Nb4ZnGeC2 (P-6m2)

Nb4ZnGeC2 was built from Nb4AlGeC2 (P-6m2) by replacing Al by Zn.

How was it computed?
Structure relaxed by r2SCAN in our DFT code. Relaxed separately: PBEsol (our DFT code).

Computing times, on virtual CPUs of a shared AMD EPYC server
Method | k-points | One run
r2SCAN (our DFT code) | 14×14×3 | 52 s on 1 CPU
PBEsol (our DFT code) | 14×14×3 | 26 s on 1 CPU
rSCAN (GPAW) | 14×14×3 | not given
HSE06 (our DFT code) | 11×11×3 | 43 s on 6 CPUs
One run is the wall time to compute the 8-atom cell from scratch, at fixed geometry with those k-points, plus any analysis of its bands, orbitals and charges, which differs between methods.

The formation energy's elemental references include diamond-cubic C. The resistivity is only the part that phonons cause in a perfect, ordered crystal, by the Boltzmann equation with harmonic phonons and no thermal expansion. In tests, half of 74 compounds measured 1.1 to 2 times r2SCAN's value, or 1.2 to 2.1 times PBEsol's, in part from their defects. A quarter measured more, carbides often several times as much, and a few about a third less than was computed. The mean over directions is the inverse of the mean conductivity, and is near a polycrystal's value.

Where are the atoms?
data_Nb4ZnGeC2
_symmetry_space_group_name_H-M 'P-6m2'
_symmetry_Int_Tables_number 187
_cell_length_a 3.204
_cell_length_b 3.204
_cell_length_c 13.017
_cell_angle_alpha 90
_cell_angle_beta 90
_cell_angle_gamma 120
loop_
_atom_site_label
_atom_site_fract_x
_atom_site_fract_y
_atom_site_fract_z
C1 0.3333 0.6667 0.2544
Zn1 0.6667 0.3333 0
Ge1 0 0 0.5
Nb1 0.6667 0.3333 0.3476
Nb2 0 0 0.1665

What does the calculation predict?
Formation energy (eV/atom): r2SCAN gives −0.530, PBEsol gives −0.521
Volume per atom (Å³): r2SCAN gives 14.46, PBEsol gives 14.17
Resistivity from phonons at 300 K (mean over directions), in μΩ cm: r2SCAN gives 83.8, PBEsol gives 64.8
Bulk modulus (GPa): PBEsol gives 186

It has no band gap in r2SCAN, and the states at the Fermi level are mainly Nb d. It has none in HSE06 either.

What is known of its stability?
At 0 K, r2SCAN finds no imaginary vibration in a supercell of 400 atoms.